Magnetic moments of LiCrIrO4 (P4322)

The starting structure is that of LiCoNbO4 (P4322), with Co replaced by Cr, and Nb replaced by Ir.

Method
VASP relaxed the atoms and the lattice in PBE+U, with PBE PAW potentials (Li_sv, O, Cr_pv, Ir), a 520 eV cutoff, Gaussian smearing of 0.05 eV, U = 3.7 eV on Cr d and 4×4×3 k-points along the computed cell's own vectors. r2SCAN was run once at that geometry, with no U, from the same starting spins. Its potential for Cr has the 3p shell in the core. The spins are collinear and spin–orbit coupling is left out, so no moment has an orbital part. An atom's moment is the part within a sphere round it, so the atoms' moments needn't add up to the cell's. In a test, such moments on V to Ni lay typically 0.2 to 0.4 μB from measured ordered moments. In a test, a search of spin orders like the one below ended with antiparallel spins for three in four known antiferromagnets, and with parallel ones for seven in eight ferromagnets.

Computing times, on virtual CPUs of a shared server
Method | k-points | Work | Runs | Total CPU time
PBE+U (VASP) | 4×4×3 | 1 cell of 28 atoms, relaxed | 9 | 3.7 h
r2SCAN (VASP) | 4×4×3 | 1 cell of 28 atoms, fixed geometry | 1 | 50 min
A total includes any relaxation, mostly from another method's geometry, and further runs for band edges, spin states, other properties or references, whose cells and meshes can differ.

The PBE+U formation energy is against the pure elements, each relaxed by the same method but with no U on Cr. It includes the fitted corrections of Wang et al. (2021) that the Materials Project uses: −0.687 eV for each O and −1.999 eV for each Cr. In a test on known compounds, such values lay typically 0.05 eV per atom from measured enthalpies, and over 0.18 in one case of ten. It doesn't show whether the crystal is stable against other compounds.

Structure
The crystal is tetragonal (P4322). Its 28-atom cell in fractional coordinates:
a, b, c = 6.014, 6.014, 8.31 Å; α, β, γ = 90°, 90°, 90°
Li 0.2286 0 0.75
Li 0.7714 0 0.25
Li 0 0.7714 0
Li 0 0.2286 0.5
O 0.2622 0.9925 0.0046
O 0.7378 0.9925 0.9954
O 0.0075 0.7378 0.7454
O 0.9925 0.7378 0.2546
O 0.0075 0.2622 0.7546
O 0.9925 0.2622 0.2454
O 0.2622 0.0075 0.4954
O 0.7378 0.0075 0.5046
O 0.4836 0.7413 0.7538
O 0.5164 0.7413 0.2462
O 0.2587 0.5164 0.9962
O 0.7413 0.5164 0.0038
O 0.2587 0.4836 0.5038
O 0.7413 0.4836 0.4962
O 0.5164 0.2587 0.2538
O 0.4836 0.2587 0.7462
Cr 0.2478 0.2478 0.125
Cr 0.7522 0.2478 0.875
Cr 0.2478 0.7522 0.375
Cr 0.7522 0.7522 0.625
Ir 0.5 0.7581 0
Ir 0.2419 0.5 0.75
Ir 0.7581 0.5 0.25
Ir 0.5 0.2419 0.5

Spin moments in μB, in the same order of atoms:
PBE+U: 0.00 0.00 0.00 0.00 −0.10 0.10 −0.10 0.10 0.10 −0.10 0.10 −0.10 −0.08 0.08 −0.08 0.08 0.08 −0.08 −0.08 0.08 2.68 −2.68 −2.68 2.68 0.00 0.00 0.00 0.00
r2SCAN: 0.00 0.00 0.00 0.00 −0.05 0.05 −0.05 0.05 0.05 −0.05 0.05 −0.05 −0.04 0.04 −0.04 0.04 0.04 −0.04 −0.04 0.04 2.28 −2.28 −2.28 2.28 0.00 0.00 0.00 0.00

Results
Property | Method and value
Net spin moment of the 28-atom cell | PBE+U gives 0.00 μB, r2SCAN gives 0.00 μB
Formation energy | PBE+U gives −1.666 eV/atom
Volume | PBE+U gives 10.73 Å³ per atom

In PBE+U the state given has antiparallel spins that cancel, and a gap at the computed k-points. Its spins started with sizes of 4 μB on Cr. The crystal was first relaxed from a start with parallel spins, and two other patterns of signs were then tried at that geometry. The lower lay 4 meV per atom of Cr below the first state, so it was relaxed in its turn and is the one given. The first had parallel spins, with a net moment of 8.00 μB for this cell. So small a difference leaves the true order open. The relaxation kept the symmetry of the atoms and their starting spins. Any distortions of under 0.02 Å were then averaged out.